Relaxed structures: SiO2

Films of SiO2 were cut with (001), (100), (110) or (101) faces. Each has the bulk's composition, and bare surfaces. The in-plane lattice was held at the bulk's, and all atoms relaxed.

The (001) surface of SiO2 (P41212), 10.3 Å film, relaxed in LDA (VASP):
18
Lattice="4.9569 0 0 0 4.9569 0 0 0 22.5211" pbc="T T F"
O 3.392 1.174 6.679
Si 2.065 1.549 7.317
O 1.432 3.018 7.454
O 1.114 0.578 8.176
Si 0.978 3.999 8.657
O 4.418 3.739 9.126
O 1.935 3.741 9.941
Si 3.46 3.474 10.396
O 3.592 1.935 10.869
O 3.843 4.414 11.652
Si 3.975 0.996 12.125
O 0.543 1.262 12.58
O 3.017 1.26 13.395
Si 1.501 1.52 13.864
O 1.365 3.057 14.345
O 1.046 0.54 15.067
Si 0.414 4.028 15.204
O 4.044 3.653 15.842

The (110) surface of SiO2 (P41212), 10.5 Å film, relaxed in LDA (VASP):
36
Lattice="6.8852 0 0 0 7.0101 0 0 0 22.745" pbc="T T F"
Si 0 0 6.203
O 4.174 3.459 6.912
O 2.711 3.551 6.912
O 6.015 1.183 7.072
O 0.87 5.827 7.072
Si 4.915 2.201 7.784
Si 1.971 4.809 7.784
O 3.729 1.283 8.349
O 3.156 5.727 8.349
O 5.681 2.986 8.969
O 1.204 4.024 8.969
Si 3.443 0 9.273
Si 0 3.505 9.905
O 2.171 0.384 10.18
O 4.714 6.627 10.18
O 0.503 2.302 10.863
O 6.382 4.708 10.863
Si 1.721 1.371 11.373
Si 5.164 5.639 11.373
O 2.939 2.302 11.882
O 3.946 4.708 11.882
O 1.272 0.384 12.565
O 5.614 6.627 12.565
Si 3.443 3.505 12.84
Si 0 0 13.472
O 4.646 2.986 13.776
O 2.239 4.024 13.776
O 6.599 1.283 14.396
O 0.287 5.727 14.396
Si 5.413 2.201 14.961
Si 1.472 4.809 14.961
O 4.313 1.183 15.673
O 2.572 5.827 15.673
O 6.153 3.459 15.833
O 0.732 3.551 15.833
Si 3.443 0 16.542

The (101) surface of SiO2 (P41212), 8.0 Å film, relaxed in LDA (VASP):
24
Lattice="8.4839 0 0 0 4.9569 0 0 0 20.5991" pbc="T T F"
O 7.004 1.113 7.677
O 2.762 3.844 7.677
O 4.642 1.978 8.381
O 0.4 2.979 8.381
Si 8.288 1.512 8.584
Si 4.046 3.445 8.584
O 1.077 0.548 8.719
O 5.319 4.409 8.719
Si 5.826 0.987 8.906
Si 1.584 3.97 8.907
O 7.25 1.392 9.931
O 3.008 3.564 9.931
O 5.22 1.086 10.668
O 0.978 3.871 10.668
Si 6.644 1.492 11.693
Si 2.402 3.465 11.693
O 2.909 1.93 11.88
O 7.151 3.027 11.88
Si 4.182 0.966 12.015
Si 8.424 3.99 12.015
O 7.828 0.501 12.218
O 3.586 4.456 12.218
O 5.466 1.365 12.922
O 1.224 3.591 12.922
